SnSiO4 (Pc)

SnSiO4 was built from GeSiO4 (Pc; itself made from SiO2 by substitution) by replacing Ge by Sn.

How was it computed?
Structure relaxed by PBEsol in the program VASP. Also run on that structure: the hybrid PBE0@PBE (GPAW) and SCAN (VASP). Relaxed separately: the machine-learned potential MACE-MPA-0+D3(BJ).

Computing times, on virtual CPUs of a shared server
Method | k-points | One run
PBEsol (VASP) | 5×4×5 | not given
SCAN (VASP) | 5×4×5 | not given
PBE0@PBE (GPAW) | 3×2×3 | 2.1 min on 4 CPUs
MACE-MPA-0+D3(BJ) | n/a | under 1 s on 1 CPU
One run is the wall time to compute the 12-atom cell from scratch, at fixed geometry with those k-points, plus any analysis of its bands, orbitals and charges, which differs between methods.

The cell's proportions changed by 38% as it relaxed.

Where are the atoms?
Monoclinic, Pc (No. 7), with a = 5.496 Å, b = 8.061 Å, c = 4.247 Å, β = 90.7°
O 2a (0.441, 0.572, 0.054), 2a (0.967, 0.098, 0.501), 2a (0.329, 0.225, 0.020), 2a (0.777, 0.660, 0.499)
Si 2a (0.493, 0.617, 0.423)
Sn 2a (0.993, 0.152, 0.004)

Si has 4 O at 1.62 to 1.65 Å; Sn has 5 O at 1.93 to 2.18 Å.

What does the calculation predict?
Band gap (eV): PBEsol gives 2.61, PBE0@PBE gives 5.13, SCAN gives 3.13
Formation energy (eV/atom): PBEsol gives −2.125, MACE-MPA-0+D3(BJ) gives −2.247
Volume per atom (Å³): PBEsol gives 15.68, MACE-MPA-0+D3(BJ) gives 15.60
Bulk modulus (GPa): MACE-MPA-0+D3(BJ) gives 36
Harmonic-mean electron mass (m_e): PBEsol gives 0.599, SCAN gives 0.590

In PBEsol the gap is nearly direct; the valence edge is mainly O p; the conduction edge is mainly Sn s and O p. Local-orbital PBE in the program GPAW disagrees on the harmonic-mean electron mass, giving 0.775 m_e.

What is known of its stability?
At 0 K, MACE-MPA-0+D3(BJ) finds no imaginary vibration in a supercell of 48 atoms.